Relaxed structures: TiHf2TaSe8

In TiHf2TaSe8, one Hf atom in 4 (site 1 of 2) was replaced by V, Nb or Bi. All runs used one cell of 24 atoms, in which the atoms and the lattice relaxed.

V substituting for Hf (site 1 of 2) in TiHf2TaSe8 (P2/m), 1 in 4, spin-polarized, relaxed in r2SCAN+D3(BJ):
{"group": "C2/m", "cell": {"a": 12.47, "b": 7.19, "c": 13.771, "beta": 116.88}, "sites": [["Hf", "2d", 0, 0.5, 0.5], ["Hf", "4f", 0.25, 0.25, 0.5], ["Se", "4i", 0.0203, 0.5, 0.8726], ["Se", "4i", 0.0212, 0, 0.8733], ["Se", "4i", 0.2257, 0, 0.6284], ["Se", "4i", 0.2329, 0.5, 0.6326], ["Se", "8j", 0.0168, 0.2421, 0.372], ["Se", "8j", 0.2292, 0.2504, 0.1242], ["Ta", "4g", 0, 0.25, 0], ["Ti", "4i", 0.2498, 0.5, 0.9995], ["V", "2c", 0, 0, 0.5]]}

V substituting for Hf (site 1 of 2) in TiHf2TaSe8 (P2/m), 1 in 4, spin-polarized, relaxed in rVV10:
{"group": "C2/m", "cell": {"a": 12.617, "b": 7.279, "c": 13.872, "beta": 117.05}, "sites": [["Hf", "2c", 0, 0, 0.5], ["Hf", "4f", 0.25, 0.25, 0.5], ["Se", "4i", 0.096, 0.5, 0.3702], ["Se", "4i", 0.0994, 0, 0.3656], ["Se", "4i", 0.1488, 0.5, 0.1294], ["Se", "4i", 0.1489, 0, 0.1285], ["Se", "8j", 0.1045, 0.2507, 0.8741], ["Se", "8j", 0.1452, 0.2586, 0.6296], ["Ta", "4g", 0, 0.2499, 0], ["Ti", "4i", 0.2495, 0, 0.999], ["V", "2d", 0, 0.5, 0.5]]}

Nb substituting for Hf (site 1 of 2) in TiHf2TaSe8 (P2/m), 1 in 4, relaxed in r2SCAN+D3(BJ):
{"group": "C2/m", "cell": {"a": 12.478, "b": 7.198, "c": 13.82, "beta": 116.8}, "sites": [["Hf", "2c", 0, 0, 0.5], ["Hf", "4f", 0.25, 0.25, 0.5], ["Nb", "2d", 0, 0.5, 0.5], ["Se", "4i", 0.0988, 0.5, 0.3692], ["Se", "4i", 0.1009, 0, 0.3683], ["Se", "4i", 0.1473, 0.5, 0.1264], ["Se", "4i", 0.1474, 0, 0.1261], ["Se", "8j", 0.1054, 0.2503, 0.8763], ["Se", "8j", 0.1474, 0.2537, 0.6307], ["Ta", "4g", 0, 0.2499, 0], ["Ti", "4i", 0.2498, 0, 0.9995]]}

Nb substituting for Hf (site 1 of 2) in TiHf2TaSe8 (P2/m), 1 in 4, relaxed in rVV10:
{"group": "C2/m", "cell": {"a": 12.633, "b": 7.289, "c": 13.909, "beta": 116.98}, "sites": [["Hf", "2c", 0, 0, 0.5], ["Hf", "4f", 0.25, 0.25, 0.5], ["Nb", "2d", 0, 0.5, 0.5], ["Se", "4i", 0.0978, 0.5, 0.3671], ["Se", "4i", 0.0999, 0, 0.3664], ["Se", "4i", 0.1485, 0.5, 0.1284], ["Se", "4i", 0.1486, 0, 0.128], ["Se", "8j", 0.1047, 0.2504, 0.8745], ["Se", "8j", 0.1484, 0.2536, 0.6327], ["Ta", "4g", 0, 0.2499, 0], ["Ti", "4i", 0.2497, 0, 0.9994]]}

Bi substituting for Hf (site 1 of 2) in TiHf2TaSe8 (P2/m), 1 in 4, relaxed in r2SCAN+D3(BJ):
{"group": "C2/m", "cell": {"a": 12.803, "b": 7.386, "c": 13.819, "beta": 117.56}, "sites": [["Bi", "2d", 0, 0.5, 0.5], ["Hf", "2c", 0, 0, 0.5], ["Hf", "4f", 0.25, 0.25, 0.5], ["Se", "4i", 0.1017, 0, 0.3701], ["Se", "4i", 0.1093, 0.5, 0.3657], ["Se", "4i", 0.1453, 0, 0.1242], ["Se", "4i", 0.1453, 0.5, 0.1238], ["Se", "8j", 0.106, 0.2499, 0.8786], ["Se", "8j", 0.1553, 0.2353, 0.6342], ["Ta", "4g", 0, 0.2501, 0], ["Ti", "4i", 0.2499, 0.5, 0.9997]]}

Bi substituting for Hf (site 1 of 2) in TiHf2TaSe8 (P2/m), 1 in 4, relaxed in rVV10:
{"group": "C2/m", "cell": {"a": 12.982, "b": 7.489, "c": 13.884, "beta": 117.83}, "sites": [["Bi", "2d", 0, 0.5, 0.5], ["Hf", "2c", 0, 0, 0.5], ["Hf", "4f", 0.25, 0.25, 0.5], ["Se", "4i", 0.1006, 0, 0.3678], ["Se", "4i", 0.1091, 0.5, 0.363], ["Se", "4i", 0.1465, 0.5, 0.1258], ["Se", "4i", 0.1466, 0, 0.1264], ["Se", "8j", 0.1051, 0.2499, 0.8766], ["Se", "8j", 0.1572, 0.2336, 0.6368], ["Ta", "4g", 0, 0.25, 0], ["Ti", "4i", 0.2497, 0.5, 0.9995]]}
